Relaxed structures: YTi2Ir2

In YTi2Ir2, a fraction x of the Ti atoms was replaced by Hf. Every composition used one cell of 10 atoms with 4 of these sites, and the atoms and the lattice relaxed.

YTi2Ir2 (Fmmm), relaxed in r2SCAN (our DFT code):
{"group": "Fmmm", "cell": {"a": 5.981, "b": 5.985, "c": 10.72}, "sites": [["Ir", "8i", 0, 0, 0.3804], ["Ti", "8f", 0.25, 0.25, 0.25], ["Y", "4a", 0, 0, 0]]}

YTi2Ir2 (Fmmm), relaxed in PBEsol (our DFT code):
{"group": "Fmmm", "cell": {"a": 5.93, "b": 5.937, "c": 10.657}, "sites": [["Ir", "8i", 0, 0, 0.3802], ["Ti", "8f", 0.25, 0.25, 0.25], ["Y", "4a", 0, 0, 0]]}

YTi2Ir2 (Fmmm), relaxed in LDA (VASP):
{"group": "Fmmm", "cell": {"a": 5.886, "b": 5.893, "c": 10.589}, "sites": [["Ir", "8i", 0, 0, 0.3796], ["Ti", "8f", 0.25, 0.25, 0.25], ["Y", "4a", 0, 0, 0]]}

YTi2Ir2 (Fmmm), relaxed in r2SCAN+SOC (our DFT code):
{"group": "Fmmm", "cell": {"a": 5.965, "b": 5.971, "c": 10.756}, "sites": [["Ir", "8i", 0, 0, 0.3811], ["Ti", "8f", 0.25, 0.25, 0.25], ["Y", "4a", 0, 0, 0]]}

YTi2Ir2 (Fmmm), relaxed in HSE06 (our DFT code):
{"group": "Fmmm", "cell": {"a": 5.976, "b": 5.985, "c": 10.661}, "sites": [["Ir", "8i", 0, 0, 0.381], ["Ti", "8f", 0.25, 0.25, 0.25], ["Y", "4a", 0, 0, 0]]}

YTi2Ir2 (Fmmm), relaxed in optB88-vdW (CP2K):
{"group": "Fmmm", "cell": {"a": 5.976, "b": 5.981, "c": 10.8}, "sites": [["Ir", "8i", 0, 0, 0.3801], ["Ti", "8f", 0.25, 0.25, 0.25], ["Y", "4a", 0, 0, 0]]}

Y2HfTi3Ir4 (C222), relaxed in PBEsol (our DFT code):
{"group": "C222", "cell": {"a": 6.005, "b": 10.73, "c": 6.017}, "sites": [["Hf", "2b", 0, 0.5, 0], ["Ir", "8l", 0.2439, 0.1313, 0.2569], ["Ti", "2a", 0, 0, 0], ["Ti", "2c", 0, 0.5, 0.5], ["Ti", "2d", 0, 0, 0.5], ["Y", "4k", 0.25, 0.25, 0.7437]]}

YHfTiIr2 (F222), relaxed in r2SCAN (our DFT code):
{"group": "F222", "cell": {"a": 6.125, "b": 6.131, "c": 10.897}, "sites": [["Hf", "4d", 0.25, 0.25, 0.75], ["Ir", "8g", 0, 0, 0.3833], ["Ti", "4c", 0.25, 0.25, 0.25], ["Y", "4a", 0, 0, 0]]}

YHfTiIr2 (F222), relaxed in PBEsol (our DFT code):
{"group": "F222", "cell": {"a": 6.073, "b": 6.08, "c": 10.848}, "sites": [["Hf", "4d", 0.25, 0.25, 0.75], ["Ir", "8g", 0, 0, 0.383], ["Ti", "4c", 0.25, 0.25, 0.25], ["Y", "4a", 0, 0, 0]]}

YHfTiIr2 (F222), relaxed in LDA (VASP):
{"group": "F222", "cell": {"a": 6.027, "b": 6.034, "c": 10.775}, "sites": [["Hf", "4d", 0.25, 0.25, 0.75], ["Ir", "8g", 0, 0, 0.3823], ["Ti", "4c", 0.25, 0.25, 0.25], ["Y", "4a", 0, 0, 0]]}

YHfTiIr2 (F222), relaxed in r2SCAN+SOC (our DFT code):
{"group": "F222", "cell": {"a": 6.11, "b": 6.117, "c": 10.928}, "sites": [["Hf", "4d", 0.25, 0.25, 0.75], ["Ir", "8g", 0, 0, 0.384], ["Ti", "4c", 0.25, 0.25, 0.25], ["Y", "4a", 0, 0, 0]]}

YHfTiIr2 (F222), relaxed in HSE06 (our DFT code):
{"group": "F222", "cell": {"a": 6.128, "b": 6.14, "c": 10.853}, "sites": [["Hf", "4d", 0.25, 0.25, 0.75], ["Ir", "8g", 0, 0, 0.384], ["Ti", "4c", 0.25, 0.25, 0.25], ["Y", "4a", 0, 0, 0]]}

YHfTiIr2 (F222), relaxed in HISS (our DFT code):
{"group": "F222", "cell": {"a": 6.124, "b": 6.132, "c": 10.828}, "sites": [["Hf", "4d", 0.25, 0.25, 0.75], ["Ir", "8g", 0, 0, 0.3846], ["Ti", "4c", 0.25, 0.25, 0.25], ["Y", "4a", 0, 0, 0]]}

YHfTiIr2 (F222), relaxed in optB88-vdW (CP2K):
{"group": "F222", "cell": {"a": 6.115, "b": 6.122, "c": 10.973}, "sites": [["Hf", "4d", 0.25, 0.25, 0.75], ["Ir", "8g", 0, 0, 0.3826], ["Ti", "4c", 0.25, 0.25, 0.25], ["Y", "4a", 0, 0, 0]]}

Y2Hf3TiIr4 (C222), relaxed in PBEsol (our DFT code):
{"group": "C222", "cell": {"a": 6.157, "b": 10.851, "c": 6.17}, "sites": [["Hf", "2b", 0, 0.5, 0], ["Hf", "2c", 0, 0.5, 0.5], ["Hf", "2d", 0, 0, 0.5], ["Ir", "8l", 0.2443, 0.1333, 0.2436], ["Ti", "2a", 0, 0, 0], ["Y", "4k", 0.25, 0.25, 0.7585]]}

YHf2Ir2 (Fmmm), relaxed in r2SCAN (our DFT code):
{"group": "Fmmm", "cell": {"a": 6.287, "b": 6.292, "c": 10.947}, "sites": [["Hf", "8f", 0.25, 0.25, 0.25], ["Ir", "8i", 0, 0, 0.3846], ["Y", "4a", 0, 0, 0]]}

YHf2Ir2 (Fmmm), relaxed in PBEsol (our DFT code):
{"group": "Fmmm", "cell": {"a": 6.234, "b": 6.24, "c": 10.902}, "sites": [["Hf", "8f", 0.25, 0.25, 0.25], ["Ir", "8i", 0, 0, 0.3841], ["Y", "4a", 0, 0, 0]]}

YHf2Ir2 (Fmmm), relaxed in rMS-RPBEl (VASP):
{"group": "Fmmm", "cell": {"a": 6.264, "b": 6.267, "c": 10.941}, "sites": [["Hf", "8f", 0.25, 0.25, 0.25], ["Ir", "8i", 0, 0, 0.3841], ["Y", "4a", 0, 0, 0]]}

YHf2Ir2 (Fmmm), relaxed in r2SCAN+SOC (our DFT code):
{"group": "Fmmm", "cell": {"a": 6.271, "b": 6.278, "c": 10.976}, "sites": [["Hf", "8f", 0.25, 0.25, 0.25], ["Ir", "8i", 0, 0, 0.3853], ["Y", "4a", 0, 0, 0]]}

YHf2Ir2 (Fmmm), relaxed in HSE06 (our DFT code):
{"group": "Fmmm", "cell": {"a": 6.295, "b": 6.305, "c": 10.926}, "sites": [["Hf", "8f", 0.25, 0.25, 0.25], ["Ir", "8i", 0, 0, 0.3854], ["Y", "4a", 0, 0, 0]]}

YHf2Ir2 (Fmmm), relaxed in optB88-vdW (CP2K):
{"group": "Fmmm", "cell": {"a": 6.285, "b": 6.29, "c": 10.991}, "sites": [["Hf", "8f", 0.25, 0.25, 0.25], ["Ir", "8i", 0, 0, 0.3832], ["Y", "4a", 0, 0, 0]]}
